Relaxed structures: Ni2Ga

In Ni2Ga, every Ga atom was replaced by Ge or In. Each began in the structure of Ni2Ga, and the atoms and the lattice relaxed within its symmetry.

Ni2Ga (P63/mmc), unstable to distortion according to a learned potential, relaxed in PBEsol (VASP):
{"group": "P6_3/mmc", "cell": {"a": 3.992, "c": 4.952}, "sites": [["Ga", "2c", "1/3", "2/3", 0.25], ["Ni", "2a", 0, 0, 0], ["Ni", "2d", "1/3", "2/3", 0.75]]}
